Relaxed structures: In4Al2B2Sb3As5

The As and Sb atoms of In4Al2B2Sb3As5 were arranged in different patterns on the sites that they share. All patterns used one cell of 16 atoms with 8 of these sites, and the atoms and the lattice relaxed.

In4Al2B2Sb3As5 (C2), relaxed in LDA (GPAW):
{"group": "C2", "cell": {"a": 8.029, "b": 11.735, "c": 8.126, "beta": 90.17}, "sites": [["Al", "4c", 0.2495, 0.2394, 0.9867], ["As", "2a", 0, 0.1203, 0], ["As", "2a", 0, 0.6238, 0], ["As", "2b", 0, 0.1599, 0.5], ["As", "4c", 0.2494, 0.3527, 0.7264], ["B", "4c", 0.2366, 0.256, 0.5117], ["In", "4c", 0.0127, 0.0038, 0.2708], ["In", "4c", 0.0135, 0.4998, 0.7425], ["Sb", "2b", 0, 0.6584, 0.5], ["Sb", "4c", 0.2491, 0.356, 0.2724]]}

In4Al2B2Sb3As5 (C2), relaxed in PBEsol (CP2K):
{"group": "C2", "cell": {"a": 8.189, "b": 11.986, "c": 8.281, "beta": 90.16}, "sites": [["Al", "4c", 0.2495, 0.2388, 0.9861], ["As", "2a", 0, 0.1205, 0], ["As", "2a", 0, 0.6241, 0], ["As", "2b", 0, 0.1602, 0.5], ["As", "4c", 0.2492, 0.3523, 0.7266], ["B", "4c", 0.2356, 0.2563, 0.5123], ["In", "4c", 0.0137, 0.004, 0.2708], ["In", "4c", 0.014, 0.4996, 0.7431], ["Sb", "2b", 0, 0.6579, 0.5], ["Sb", "4c", 0.2493, 0.3564, 0.2718]]}

In4Al2B2Sb3As5 (P1), relaxed in LDA (GPAW):
16
Lattice="-0.0052 4.0377 5.8675 0.002 -4.0386 5.8681 8.0954 -0.007 -0.0021" pbc="T T T"
In 5.894 1.999 2.95
In 5.888 -2.03 3.061
Sb 2.22 -0.02 4.595
As 5.841 -0.018 4.619
B 4.062 -3.963 5.752
B 4.141 -0.104 5.799
Al 0.007 -3.951 5.871
Al 7.971 -0.11 5.898
As 4.089 -2.02 6.901
Sb 4.094 2 6.895
As 8.064 -2.033 7.372
Sb 8.06 2.004 7.356
In 2.197 -1.944 8.713
In 2.21 1.895 8.818
As 2.257 -0.02 10.506
As 5.843 -0.013 10.498

In4Al2B2Sb3As5 (P1), relaxed in PBEsol (CP2K):
16
Lattice="-0.0039 4.1249 5.9929 0.0038 -4.1243 5.9925 8.2383 -0.0076 0" pbc="T T T"
In 5.995 2.047 3.014
In 5.987 -2.071 3.143
Sb 2.258 -0.023 4.684
As 5.948 -0.013 4.718
B 4.138 -4.04 5.871
B 4.223 -0.109 5.92
Al 0.009 -4.03 6.004
Al 8.109 -0.114 6.029
As 4.168 -2.058 7.04
Sb 4.168 2.042 7.045
As 8.206 -2.072 7.524
Sb 8.199 2.046 7.514
In 2.242 -1.983 8.889
In 2.25 1.922 9.016
As 2.301 -0.029 10.734
As 5.951 -0.012 10.724

In4Al2B2Sb3As5 (Pm), relaxed in LDA (GPAW):
{"group": "Pm", "cell": {"a": 7.119, "b": 8.131, "c": 7.12, "beta": 111.31}, "sites": [["Al", "1a", 0.4874, 0, 0.5134], ["Al", "1a", 0.9929, 0, 0.0058], ["As", "1a", 0.1243, 0, 0.3748], ["As", "1a", 0.6214, 0, 0.8791], ["As", "1b", 0.6602, 0.5, 0.8377], ["As", "2c", 0.105, 0.2754, 0.8971], ["B", "1b", 0.519, 0.5, 0.5116], ["B", "1b", 0.9998, 0.5, 0.977], ["In", "2c", 0.0147, 0.258, 0.5122], ["In", "2c", 0.4962, 0.2711, 0.986], ["Sb", "1b", 0.1637, 0.5, 0.3435], ["Sb", "2c", 0.6109, 0.271, 0.3944]]}

In4Al2B2Sb3As5 (Pm), relaxed in PBEsol (CP2K):
{"group": "Pm", "cell": {"a": 7.267, "b": 8.287, "c": 7.269, "beta": 111.38}, "sites": [["Al", "1a", 0.0061, 0, 0.9921], ["Al", "1a", 0.5137, 0, 0.4861], ["As", "1a", 0.3746, 0, 0.1243], ["As", "1a", 0.8784, 0, 0.6212], ["As", "1b", 0.8371, 0.5, 0.6603], ["As", "2c", 0.8973, 0.2754, 0.1051], ["B", "1b", 0.5122, 0.5, 0.5198], ["B", "1b", 0.9753, 0.5, 0.9995], ["In", "2c", 0.513, 0.2576, 0.0152], ["In", "2c", 0.9856, 0.2712, 0.4964], ["Sb", "1b", 0.3439, 0.5, 0.1632], ["Sb", "2c", 0.3946, 0.2702, 0.6112]]}
